Relaxed structures: NiAgCu4Al2

One point defect at a time was put into NiAgCu4Al2: Al-on-Ni antisite; Al-on-Cu antisite (next to 3 Ag, 6 Al, 2 Cu and 3 Ni); Al-on-Ag antisite. The perfect cell has 32 atoms. Its lattice was held, and the atoms relaxed.

NiAgCu4Al2 (R3m), relaxed in r2SCAN+rVV10:
{"group": "R3m", "cell": {"a": 4.129, "c": 20.325}, "sites": [["Ag", "3a", 0, 0, 0.6249], ["Al", "3a", 0, 0, 0.003], ["Al", "3a", 0, 0, 0.4985], ["Cu", "3a", 0, 0, 0.125], ["Cu", "3a", 0, 0, 0.2442], ["Cu", "3a", 0, 0, 0.3755], ["Cu", "3a", 0, 0, 0.754], ["Ni", "3a", 0, 0, 0.875]]}

A neutral Al-on-Ni antisite in NiAgCu4Al2 (R3m), 32-atom cell, relaxed in r2SCAN:
32
Lattice="-4.1431 -7.176 0 -4.1431 7.176 0 0 -4.784 -6.7996" pbc="T T T"
Al -4.143 2.387 -6.356
Cu -4.143 -9.482 -6.027
Cu -6.131 -6.021 -6.015
Cu -2.156 -6.021 -6.015
Cu -4.143 -2.405 -5.802
Cu -4.143 0.067 -5.056
Cu -6.283 -3.62 -5.042
Cu -2.003 -3.62 -5.042
Cu -4.143 -7.184 -4.923
Cu -4.143 -4.746 -4.382
Cu -6.179 -1.212 -4.334
Cu -2.107 -1.212 -4.334
Cu -4.143 2.386 -3.951
Al -4.143 -9.629 -3.532
Al -6.257 -5.945 -3.52
Al -2.029 -5.945 -3.52
Al -4.143 -2.396 -3.357
Ni -6.266 -3.609 -2.568
Ni -2.021 -3.609 -2.568
Ni -4.143 0.058 -2.588
Al -4.143 -7.186 -2.453
Cu -4.143 -4.714 -1.954
Cu -6.136 -1.229 -1.904
Cu -2.15 -1.229 -1.904
Cu -4.143 2.39 -1.54
Ag -6.343 1.136 -0.886
Ag -1.943 1.136 -0.886
Ag -4.143 4.926 -0.899
Ag -4.143 -2.415 -0.768
Al -4.143 0.084 -0.064
Al -6.127 3.547 -0.021
Al -2.159 3.547 -0.021

A neutral Al-on-Ni antisite in NiAgCu4Al2 (R3m), 32-atom cell, relaxed in PBEsol:
32
Lattice="-4.1306 -7.1545 0 -4.1306 7.1545 0 0 -4.7697 -6.7761" pbc="T T T"
Al -4.131 2.378 -6.3
Cu -4.131 -9.448 -6.028
Cu -6.103 -6.006 -6.011
Cu -2.158 -6.006 -6.011
Cu -4.131 -2.4 -5.755
Cu -6.273 -3.613 -5.027
Cu -1.988 -3.613 -5.027
Cu -4.131 0.078 -5.046
Cu -4.131 -7.167 -4.888
Cu -4.131 -4.725 -4.385
Cu -6.148 -1.213 -4.328
Cu -2.113 -1.213 -4.328
Cu -4.131 2.38 -3.897
Al -4.131 -9.59 -3.536
Al -6.23 -5.929 -3.521
Al -2.031 -5.929 -3.521
Al -4.131 -2.392 -3.324
Ni -6.259 -3.602 -2.557
Ni -2.002 -3.602 -2.557
Ni -4.131 0.069 -2.584
Al -4.131 -7.165 -2.422
Cu -4.131 -4.691 -1.959
Cu -6.107 -1.229 -1.901
Cu -2.154 -1.229 -1.901
Cu -4.131 2.382 -1.498
Ag -6.338 1.127 -0.888
Ag -1.924 1.127 -0.888
Ag -4.131 4.924 -0.905
Ag -4.131 -2.411 -0.747
Al -4.131 0.094 -0.08
Al -6.097 3.531 -0.029
Al -2.164 3.531 -0.029

A neutral Al-on-Ni antisite in NiAgCu4Al2 (R3m), 32-atom cell, relaxed in r2SCAN+rVV10:
32
Lattice="-4.1293 -7.1521 0 -4.1293 7.1521 0 0 -4.7681 -6.775" pbc="T T T"
Al -4.129 2.379 -6.341
Cu -4.129 -9.451 -6.007
Cu -6.112 -6.001 -5.995
Cu -2.146 -6.001 -5.995
Cu -4.129 -2.395 -5.784
Cu -6.259 -3.607 -5.026
Cu -1.999 -3.607 -5.026
Cu -4.129 0.065 -5.038
Cu -4.129 -7.159 -4.909
Cu -4.129 -4.731 -4.358
Cu -6.16 -1.208 -4.316
Cu -2.099 -1.208 -4.316
Cu -4.129 2.378 -3.945
Al -4.129 -9.597 -3.519
Al -6.238 -5.925 -3.509
Al -2.021 -5.925 -3.509
Al -4.129 -2.388 -3.346
Ni -6.243 -3.597 -2.559
Ni -2.015 -3.597 -2.559
Ni -4.129 0.055 -2.576
Al -4.129 -7.161 -2.445
Cu -4.129 -4.698 -1.936
Cu -6.118 -1.226 -1.893
Cu -2.141 -1.226 -1.893
Cu -4.129 2.382 -1.54
Ag -6.318 1.133 -0.884
Ag -1.941 1.133 -0.884
Ag -4.129 4.905 -0.895
Ag -4.129 -2.404 -0.766
Al -4.129 0.083 -0.057
Al -6.109 3.535 -0.019
Al -2.15 3.535 -0.019

A neutral Al-on-Cu antisite (next to 3 Ag, 6 Al, 2 Cu and 3 Ni) in NiAgCu4Al2 (R3m), 32-atom cell, relaxed in r2SCAN:
{"group": "R3m", "cell": {"a": 8.286, "c": 20.399}, "sites": [["Ag", "3a", 0, 0, 0.8734], ["Ag", "9b", 0.1698, 0.3396, 0.2086], ["Al", "3a", 0, 0, 0.2539], ["Al", "3a", 0, 0, 0.494], ["Al", "3a", 0, 0, 0.9994], ["Al", "9b", 0.1676, 0.3352, 0.8309], ["Al", "9b", 0.1692, 0.3385, 0.336], ["Cu", "3a", 0, 0, 0.1213], ["Cu", "3a", 0, 0, 0.3729], ["Cu", "3a", 0, 0, 0.7448], ["Cu", "9b", 0.1678, 0.3357, 0.4586], ["Cu", "9b", 0.168, 0.3361, 0.0793], ["Cu", "9b", 0.168, 0.3361, 0.7097], ["Cu", "9b", 0.1686, 0.3373, 0.5909], ["Ni", "3a", 0, 0, 0.6244], ["Ni", "9b", 0.1709, 0.3418, 0.958]]}

A neutral Al-on-Cu antisite (next to 3 Ag, 6 Al, 2 Cu and 3 Ni) in NiAgCu4Al2 (R3m), 32-atom cell, relaxed in PBEsol:
{"group": "R3m", "cell": {"a": 8.261, "c": 20.328}, "sites": [["Ag", "3a", 0, 0, 0.8727], ["Ag", "9b", 0.1699, 0.3398, 0.2088], ["Al", "3a", 0, 0, 0.2535], ["Al", "3a", 0, 0, 0.4937], ["Al", "3a", 0, 0, 0.9987], ["Al", "9b", 0.1677, 0.3354, 0.831], ["Al", "9b", 0.1699, 0.3397, 0.3363], ["Cu", "3a", 0, 0, 0.1206], ["Cu", "3a", 0, 0, 0.3724], ["Cu", "3a", 0, 0, 0.7442], ["Cu", "9b", 0.168, 0.3361, 0.4591], ["Cu", "9b", 0.1685, 0.337, 0.0796], ["Cu", "9b", 0.1686, 0.3373, 0.7099], ["Cu", "9b", 0.1689, 0.3379, 0.5908], ["Ni", "3a", 0, 0, 0.6236], ["Ni", "9b", 0.171, 0.3421, 0.958]]}

A neutral Al-on-Cu antisite (next to 3 Ag, 6 Al, 2 Cu and 3 Ni) in NiAgCu4Al2 (R3m), 32-atom cell, relaxed in r2SCAN+rVV10:
{"group": "R3m", "cell": {"a": 8.259, "c": 20.325}, "sites": [["Ag", "3a", 0, 0, 0.8735], ["Ag", "9b", 0.1696, 0.3391, 0.2086], ["Al", "3a", 0, 0, 0.2541], ["Al", "3a", 0, 0, 0.4943], ["Al", "3a", 0, 0, 0.9996], ["Al", "9b", 0.1675, 0.3349, 0.8307], ["Al", "9b", 0.1692, 0.3384, 0.3361], ["Cu", "3a", 0, 0, 0.1215], ["Cu", "3a", 0, 0, 0.3732], ["Cu", "3a", 0, 0, 0.7449], ["Cu", "9b", 0.1677, 0.3354, 0.4587], ["Cu", "9b", 0.1679, 0.3358, 0.0794], ["Cu", "9b", 0.168, 0.336, 0.7095], ["Cu", "9b", 0.1685, 0.337, 0.5906], ["Ni", "3a", 0, 0, 0.6244], ["Ni", "9b", 0.1706, 0.3412, 0.958]]}

A neutral Al-on-Ag antisite in NiAgCu4Al2 (R3m), 32-atom cell, relaxed in r2SCAN:
{"group": "R3m", "cell": {"a": 8.286, "c": 20.399}, "sites": [["Ag", "9b", 0.0144, 0.5072, 0.8731], ["Al", "3a", 0, 0, 0.0122], ["Al", "3a", 0, 0, 0.5086], ["Al", "3a", 0, 0, 0.8868], ["Al", "9b", 0.0097, 0.5049, 0.4927], ["Al", "9b", 0.0124, 0.5062, 0.9995], ["Cu", "3a", 0, 0, 0.1326], ["Cu", "3a", 0, 0, 0.2681], ["Cu", "3a", 0, 0, 0.3878], ["Cu", "3a", 0, 0, 0.7583], ["Cu", "9b", 0.0051, 0.5026, 0.2497], ["Cu", "9b", 0.0101, 0.5051, 0.743], ["Cu", "9b", 0.0108, 0.5054, 0.1221], ["Cu", "9b", 0.0141, 0.507, 0.3702], ["Ni", "3a", 0, 0, 0.6318], ["Ni", "9b", 0.0201, 0.5101, 0.621]]}

A neutral Al-on-Ag antisite in NiAgCu4Al2 (R3m), 32-atom cell, relaxed in PBEsol:
{"group": "R3m", "cell": {"a": 8.261, "c": 20.328}, "sites": [["Ag", "9b", 0.0155, 0.5077, 0.3728], ["Al", "3a", 0, 0, 0.0099], ["Al", "3a", 0, 0, 0.3878], ["Al", "3a", 0, 0, 0.5135], ["Al", "9b", 0.0102, 0.5051, 0.9923], ["Al", "9b", 0.0138, 0.5069, 0.4992], ["Cu", "3a", 0, 0, 0.2592], ["Cu", "3a", 0, 0, 0.6338], ["Cu", "3a", 0, 0, 0.7685], ["Cu", "3a", 0, 0, 0.8888], ["Cu", "9b", 0.0068, 0.5034, 0.7493], ["Cu", "9b", 0.0111, 0.5056, 0.2428], ["Cu", "9b", 0.0125, 0.5062, 0.6219], ["Cu", "9b", 0.0155, 0.5078, 0.8698], ["Ni", "3a", 0, 0, 0.1328], ["Ni", "9b", 0.021, 0.5105, 0.1206]]}

A neutral Al-on-Ag antisite in NiAgCu4Al2 (R3m), 32-atom cell, relaxed in r2SCAN+rVV10:
{"group": "R3m", "cell": {"a": 8.259, "c": 20.325}, "sites": [["Ag", "9b", 0.014, 0.507, 0.8732], ["Al", "3a", 0, 0, 0.0122], ["Al", "3a", 0, 0, 0.5083], ["Al", "3a", 0, 0, 0.8866], ["Al", "9b", 0.0094, 0.5047, 0.4927], ["Al", "9b", 0.0122, 0.5061, 0.9996], ["Cu", "3a", 0, 0, 0.1327], ["Cu", "3a", 0, 0, 0.2676], ["Cu", "3a", 0, 0, 0.3874], ["Cu", "3a", 0, 0, 0.7581], ["Cu", "9b", 0.0049, 0.5025, 0.2497], ["Cu", "9b", 0.0099, 0.505, 0.7431], ["Cu", "9b", 0.0106, 0.5053, 0.1222], ["Cu", "9b", 0.0138, 0.5069, 0.3702], ["Ni", "3a", 0, 0, 0.6316], ["Ni", "9b", 0.0196, 0.5098, 0.6211]]}
